Crystal record: Co2NiCu3 (P3m1)

The starting structure is that of Co (P6_3/mmc), with 1/2 of the Co replaced by Cu and 1/6 of the Co replaced by Ni in one ordered arrangement.

How was it computed?
VASP relaxed the cell in PBEsol, with PBE PAW potentials (Co, Ni, Cu), a 500 eV cutoff, Gaussian smearing of 0.1 eV. A copy was also relaxed with the machine-learned potential MACE-MPA-0.

Computing times, on virtual CPUs of a shared Intel Xeon server
Method | k-points | One run
PBEsol (VASP) | 16×16×3 | not given
TPSS (Quantum ESPRESSO) | 16×16×3 | 14 min on 16 CPUs
MGGAC (VASP) | 16×16×3 | not given
MACE-MPA-0 | n/a | under 1 s on 1 CPU
PBEsol+DMFT (w2dynamics) | 24×24×4 | not given
One run is the wall time to compute the 6-atom cell from scratch, at fixed geometry with those k-points, plus any analysis of its bands, orbitals and charges, which differs between methods. DMFT's k-points and times are for primitive cells, which can have fewer atoms, and one run covers its bands and all the iterations of its loop.

The anisotropy is the energy with the spins across an axis, as a mean over such directions, less that with them along it. Here that axis is the crystal's main axis of symmetry. It is the spin-orbit part alone, with no dipolar or shape energy, for a perfectly ordered crystal at 0 K, from the magnetic force theorem on a finer k-mesh than the one listed (in the first method, 30×30×5). In tests on 17 metals, PBEsol gave the measured sign for 16, but came within a factor of two for only 10. The spins were started parallel, and another order may lie lower.

What does the calculation predict?
Method | Formation energy (eV/atom) | Spin moment per atom (μB) | Volume per atom (Å³) | Magnetocrystalline anisotropy (positive for an easy axis), in meV/atom
PBEsol | 0.089 | 0.60 | 10.87 | 0.016
MACE-MPA-0 | 0.085 | n/a | 11.43 | n/a

It has no band gap in PBEsol, and the states at the Fermi level are mainly Co d and Ni d. Dynamical mean-field theory (PBEsol+DMFT in w2dynamics; U = 7.3 eV and J = 0.88 eV on Co d; U = 8.5 eV and J = 0.93 eV on Ni d) describes the paramagnet at 600 K. Such results depend on U and J. The paramagnet is a Fermi liquid. It has a mass enhancement of 2.5 and unscreened d moments of up to 1.0 μB.

What is known of its stability?
At 0 K, MACE-MPA-0 finds no imaginary vibration at the zone centre. In PBEsol it is unstable against its elements.

Where are the atoms?
{"space_group": "P3m1 (No. 156)", "abc_angstrom": [2.469, 2.469, 12.351], "angles": [90, 90, 120], "sites": [["Co", "1c", 0.6667, 0.3333, 0.251], ["Co", "1c", 0.6667, 0.3333, 0.5877], ["Ni", "1b", 0.3333, 0.6667, 0.7458], ["Cu", "1b", 0.3333, 0.6667, 0.0833], ["Cu", "1b", 0.3333, 0.6667, 0.4189], ["Cu", "1c", 0.6667, 0.3333, 0.9132]]}